Crystal record: Ti2N2O (Cmc21)

The starting structure is that of Si2N2O (Cmc2_1), with Si replaced by Ti.

Method
The geometry is from PBEsol (our DFT code, 420 eV cutoff) under symmetry constraints. Single-point runs followed with the hybrid HSE06 (VASP). Values from the machine-learned potential MACE-MPA-0 and r2SCAN (our DFT code) follow a separate relaxation.

Computing times, on virtual CPUs of a shared Intel Xeon (Granite Rapids) server
Method | k-points | One run
PBEsol (our DFT code) | 5×5×5 | 68 s on 1 CPU
r2SCAN (our DFT code) | 5×5×5 | 56 s on 1 CPU
HSE06 (VASP) | 3×3×3 | not given
MACE-MPA-0 | n/a | under 1 s on 1 CPU
One run is the wall time to compute the 10-atom cell from scratch, at fixed geometry with those k-points, plus any analysis of its bands, orbitals and charges, which differs between methods.

The HSE06 k-mesh misses a band edge, which was reached by a step of 0.10 eV along the PBEsol bands. In PBEsol, the conduction edge lies off the points of symmetry and was only roughly located, which at times puts the electron mass 10% or more off.

Properties
Property | PBEsol | HSE06 | MACE-MPA-0 | r2SCAN
Band gap (eV) | 2.12 | 3.26 | n/a | 2.44
Formation energy (eV/atom) | −1.872 | n/a | −1.911 | −2.040
Volume per atom (Å³) | 16.24 | n/a | 16.85 | 16.35
Bulk modulus (GPa) | 103 | n/a | 70 | 96
Harmonic-mean electron mass (m_e) | 0.910 | n/a | n/a | 0.910
Shear modulus (GPa) | 28 | n/a | 26 | 31

In PBEsol the gap is indirect; the valence edge is mainly N p and O p; the conduction edge is mainly Ti d.

Stability
At 0 K, PBEsol finds no imaginary vibration at the zone centre.

Structure
data_Ti2N2O
_symmetry_space_group_name_H-M 'Cmc21'
_symmetry_Int_Tables_number 36
_cell_length_a 10.01
_cell_length_b 5.981
_cell_length_c 5.423
_cell_angle_alpha 90
_cell_angle_beta 90
_cell_angle_gamma 90
loop_
_atom_site_label
_atom_site_fract_x
_atom_site_fract_y
_atom_site_fract_z
N1 0.2727 0.3909 0.1054
O1 0 0.1955 0.2401
Ti1 0.1784 0.1566 0.271

Ti has 3 N at 1.89 to 1.91 and 1 O at 1.81 Å.